Relaxed structures: HfRhGe

Hydrostatic pressure was applied to HfRhGe. The atoms and the lattice relaxed at each pressure.

HfRhGe (P-62m), at 2 GPa, relaxed in r2SCAN (VASP):
{"group": "P-62m", "cell": {"a": 6.547, "c": 3.901}, "sites": [["Ge", "1b", 0, 0, 0.5], ["Ge", "2c", "1/3", "2/3", 0], ["Hf", "3g", 0, 0.5743, 0.5], ["Rh", "3f", 0, 0.2481, 0]]}

HfRhGe (P-62m), at 2 GPa, relaxed in PBEsol (VASP):
{"group": "P-62m", "cell": {"a": 6.514, "c": 3.879}, "sites": [["Ge", "1b", 0, 0, 0.5], ["Ge", "2c", "1/3", "2/3", 0], ["Hf", "3g", 0, 0.5755, 0.5], ["Rh", "3f", 0, 0.247, 0]]}

HfRhGe (P-62m), at 4 GPa, relaxed in r2SCAN (VASP):
{"group": "P-62m", "cell": {"a": 6.525, "c": 3.888}, "sites": [["Ge", "1b", 0, 0, 0.5], ["Ge", "2c", "1/3", "2/3", 0], ["Hf", "3g", 0, 0.5744, 0.5], ["Rh", "3f", 0, 0.248, 0]]}

HfRhGe (P-62m), at 4 GPa, relaxed in PBEsol (VASP):
{"group": "P-62m", "cell": {"a": 6.493, "c": 3.867}, "sites": [["Ge", "1b", 0, 0, 0.5], ["Ge", "2c", "1/3", "2/3", 0], ["Hf", "3g", 0, 0.5756, 0.5], ["Rh", "3f", 0, 0.247, 0]]}

HfRhGe (P-62m), at 6 GPa, relaxed in r2SCAN (VASP):
{"group": "P-62m", "cell": {"a": 6.505, "c": 3.877}, "sites": [["Ge", "1b", 0, 0, 0.5], ["Ge", "2c", "1/3", "2/3", 0], ["Hf", "3g", 0, 0.5746, 0.5], ["Rh", "3f", 0, 0.2479, 0]]}

HfRhGe (P-62m), at 6 GPa, relaxed in PBEsol (VASP):
{"group": "P-62m", "cell": {"a": 6.473, "c": 3.856}, "sites": [["Ge", "1b", 0, 0, 0.5], ["Ge", "2c", "1/3", "2/3", 0], ["Hf", "3g", 0, 0.5757, 0.5], ["Rh", "3f", 0, 0.247, 0]]}

HfRhGe (P-62m), at 8 GPa, relaxed in r2SCAN (VASP):
{"group": "P-62m", "cell": {"a": 6.486, "c": 3.866}, "sites": [["Ge", "1b", 0, 0, 0.5], ["Ge", "2c", "1/3", "2/3", 0], ["Hf", "3g", 0, 0.5747, 0.5], ["Rh", "3f", 0, 0.2479, 0]]}

HfRhGe (P-62m), at 8 GPa, relaxed in PBEsol (VASP):
{"group": "P-62m", "cell": {"a": 6.454, "c": 3.845}, "sites": [["Ge", "1b", 0, 0, 0.5], ["Ge", "2c", "1/3", "2/3", 0], ["Hf", "3g", 0, 0.5758, 0.5], ["Rh", "3f", 0, 0.2469, 0]]}
